Crystal record: Rb2NbO3F (I4mm)

The starting structure is a calculated one, made by putting other elements into a structure from the Materials Project or the Crystallography Open Database and relaxing it with the learned potential PET-OMat.

We optimised the atoms and lattice with plane-wave HSE06 in our DFT code, keeping the symmetry. For comparison we relaxed it with r2SCAN (our DFT code), the machine-learned potential SevenNet-0 and r2SCAN+D3(BJ) (our DFT code).

Computing times, on virtual CPUs of a shared AMD EPYC server
Method | k-points | One run
HSE06 (our DFT code) | 6×6×6 | 74 s on 2 CPUs
HSE06 (VASP) | 4×4×4 | not given
r2SCAN (our DFT code) | 6×6×6 | 31 s on 1 CPU
r2SCAN+D3(BJ) (our DFT code) | 6×6×6 | 16 s on 1 CPU
SevenNet-0 | n/a | under 1 s on 1 CPU
One run is the wall time to compute the 7-atom cell from scratch, at fixed geometry with those k-points, plus any analysis of its bands, orbitals and charges, which differs between methods. Semilocal runs correct the energies, forces and stresses of HSE06 (VASP) for a coarse k-mesh, and a single run's time leaves them out.

data_Rb2NbO3F
_symmetry_space_group_name_H-M 'I4mm'
_symmetry_Int_Tables_number 107
_cell_length_a 3.985
_cell_length_b 3.985
_cell_length_c 14.716
_cell_angle_alpha 90
_cell_angle_beta 90
_cell_angle_gamma 90
loop_
_atom_site_label
_atom_site_fract_x
_atom_site_fract_y
_atom_site_fract_z
O1 0 0 0.4741
O2 0 0.5 0.3374
F1 0 0 0.1973
Rb1 0 0 0.0003
Rb2 0 0 0.6929
Nb1 0 0 0.3521

Nb has 1 F at 2.28 and 5 O at 1.80 to 2.00 Å.

Property | HSE06 | r2SCAN | SevenNet-0 | r2SCAN+D3(BJ)
Band gap (eV) | 3.01 | 2.06 | n/a | 2.08
Formation energy (eV/atom) | −2.608 | −2.786 | −2.502 | −2.817
Volume per atom (Å³) | 16.69 | 16.57 | 17.29 | 16.33
Harmonic-mean hole mass (m_e) | n/a | 1.66 | n/a | 1.65
Highest TO phonon at Γ (cm⁻¹) | n/a | n/a | 782 | n/a

In HSE06 the gap is indirect; the valence edge is mainly O p; the conduction edge is mainly Nb d.

At 0 K, PBEsol in our DFT code finds it unstable, with imaginary vibration at the zone centre (down to 51i cm⁻¹).